Crystal record: MoWO6 (R-3m)

This crystal was derived from WO3 (P21/c) by relaxing it anew from a structure of space group Pm-3m, then making a 2 + 2 superlattice of W and Mo (111) planes.

We optimised the atoms and lattice with plane-wave PBE in VASP, keeping the symmetry. For comparison we relaxed it with the machine-learned potential PET-OMAD-S and LAK (VASP).

Computing times, on virtual CPUs of a shared server
Method | k-points | One run
PBE (VASP) | 5×5×5 | 4.3 min on 1 CPU
LAK (VASP) | 5×5×5 | 2.6 min on 8 CPUs
PET-OMAD-S | n/a | under 1 s on 1 CPU
One run is the wall time to compute the 16-atom cell from scratch, at fixed geometry with those k-points, plus any analysis of its bands, orbitals and charges, which differs between methods.

A machine-learned potential finds that this structure, once disturbed, distorts and gains at least 18 meV per atom. Spin-orbit coupling is left out of the properties listed below, though the crystal holds W.

Band gap (eV): PBE gives 0.21, LAK gives 0.61
Formation energy (eV/atom): PBE gives −2.011, LAK gives −2.211
Volume per atom (Å³): PBE gives 14.01, PET-OMAD-S gives 13.71, LAK gives 13.90
Bulk modulus (GPa): PET-OMAD-S gives 224

The PBE gap is so narrow that the bands may be crossed or inverted.

At 0 K, PET-OMAD-S finds it unstable, with imaginary vibration at the zone centre (down to 243i cm⁻¹).

The crystal is trigonal, R-3m (No. 166, hexagonal axes), with a = 5.413 Å, c = 26.496 Å. Its sites are O 9e (0, 1/2, 0), 18h (0.1670, 0.3340, 0.0830), 9d (0, 1/2, 1/2); Mo 6c (0, 0, 0.3747); W 6c (0, 0, 0.1248). Mo has 6 O at 1.91 Å; W has 6 O at 1.92 Å.